Computed properties of NaBiHf2O6 (R3)

NaBiHf2O6 was built from NaBiTi2O6 (R3) by replacing Ti by Hf.

Structure relaxed by r2SCAN in our DFT code. Also run on that structure: the hybrid HSE06 (VASP). Relaxed separately: PBEsol (our DFT code).

Computing times, on virtual CPUs of a shared Intel Xeon (Granite Rapids) server
Method | k-points | One run
r2SCAN (our DFT code) | 6×6×6 | 2.1 min on 1 CPU
r2SCAN (VASP) | 6×6×6 | not given
PBEsol (our DFT code) | 6×6×6 | 81 s on 1 CPU
r2SCAN+rVV10 (VASP) | 6×6×6 | not given
HSE06 (VASP) | 3×3×3 | not given
One run is the wall time to compute the 10-atom cell from scratch, at fixed geometry with those k-points, plus any analysis of its bands, orbitals and charges, which differs between methods.

Spin-orbit coupling is left out of the properties listed below, though the crystal holds Bi.

Property | Method and value
Band gap (eV) | r2SCAN gives 3.72, HSE06 gives 4.45, PBEsol gives 3.19
Formation energy (eV/atom) | r2SCAN gives −2.866, PBEsol gives −2.693
Volume per atom (Å³) | r2SCAN gives 13.40, PBEsol gives 13.30
Bulk modulus (GPa) | PBEsol gives 123
Harmonic-mean electron mass (m_e) | r2SCAN gives 0.576, PBEsol gives 0.583
Harmonic-mean hole mass (m_e) | r2SCAN gives 2.89, PBEsol gives 2.52

In r2SCAN the valence edge is mainly O p; the conduction edge is mainly Bi p and Hf d.

At 0 K, PBEsol finds no imaginary vibration at the zone centre.

The crystal is trigonal (R3). Its primitive cell in extended XYZ format, in Å:
10
Lattice="-4.766 2.8494 1.6451 -4.766 0 -3.2902 -4.766 -2.8494 1.6451" pbc="T T T"
O -5.954 -0.472 -1.607
O -5.954 -1.156 1.212
O -5.954 1.628 0.395
O -8.23 -1.744 -0.499
O -8.23 1.304 -1.261
O -8.23 0.44 1.76
Na -3.981 0 0
Hf -0.178 0 0
Hf -7.252 0 0
Bi -11.319 0 0

Na has 6 O at 2.47 to 2.59 Å; Hf has 6 O at 2.02 to 2.17 Å; Bi has 6 O at 2.31 to 2.45 Å.